Computed properties of VPd6Cu5 (Cmmm)

The starting structure is a calculated one from the Alexandria database (agm003676697).

Structure relaxed by r2SCAN in our DFT code. Also run on that structure: the hybrid HSE06 (our DFT code). Relaxed separately: PBEsol (our DFT code) and the machine-learned potential PET-OMat-S.

Computing times, on virtual CPUs of a shared AMD EPYC server
Method | k-points | One run
r2SCAN (our DFT code) | 9×9×5 | 2.3 min on 1 CPU
r2SCAN (VASP) | 9×9×5 | not given
PBEsol (our DFT code) | 9×9×5 | 96 s on 1 CPU
r2SCAN+SOC (our DFT code) | 9×9×5 | 2.2 min on 6 CPUs
HSE06 (our DFT code) | 9×9×5 | 2.5 min on 16 CPUs
HSE12s (our DFT code) | 9×9×5 | 1.8 min on 16 CPUs
PET-OMat-S | n/a | under 1 s on 1 CPU
One run is the wall time to compute the 12-atom cell from scratch, at fixed geometry with those k-points, plus any analysis of its bands, orbitals and charges, which differs between methods.

HSE06 tends to make a metal's bands too wide and its moments too large, so a GGA is often nearer to measurement. The density of states is a broadened average over interpolated bands, and can be 20% or more from the value at the Fermi level itself.

The crystal is orthorhombic (Cmmm). Its primitive cell in extended XYZ format, in Å:
12
Lattice="1.9744 -5.9071 0 1.9744 5.9071 0 0 0 6.8614" pbc="T T T"
V 0 0 0
Cu 0 0 3.431
Cu 1.974 -1.987 0
Cu 1.974 1.987 0
Cu 1.974 -1.951 3.431
Cu 1.974 1.951 3.431
Pd 1.974 0 1.669
Pd 1.974 0 5.193
Pd 1.974 -3.956 1.706
Pd 1.974 3.956 5.155
Pd 1.974 3.956 1.706
Pd 1.974 -3.956 5.155

Property | r2SCAN | HSE06 | PBEsol | PET-OMat-S
Formation energy (eV/atom) | −0.170 | n/a | −0.165 | −0.173
Volume per atom (Å³) | 13.34 | n/a | 13.10 | 13.73
Bulk modulus (GPa) | n/a | n/a | 192 | 157
Density of states within 0.4 eV of E_F (states/eV per atom) | 0.57 | 0.38 | 0.65 | n/a
Shear modulus (GPa) | n/a | n/a | 64 | 54
Debye temperature from elasticity (K) | n/a | n/a | 349 | 322
Highest phonon at Γ (cm⁻¹) | n/a | n/a | 245 | 227

It has no band gap in r2SCAN, and the states at the Fermi level are mainly V d and Pd d. It has none in HSE06 or HSE12s either.

At 0 K, PBEsol finds no imaginary vibration at the zone centre, though PET-OMat-S finds it unstable, with imaginary vibration in a supercell of 48 atoms (down to 40i cm⁻¹).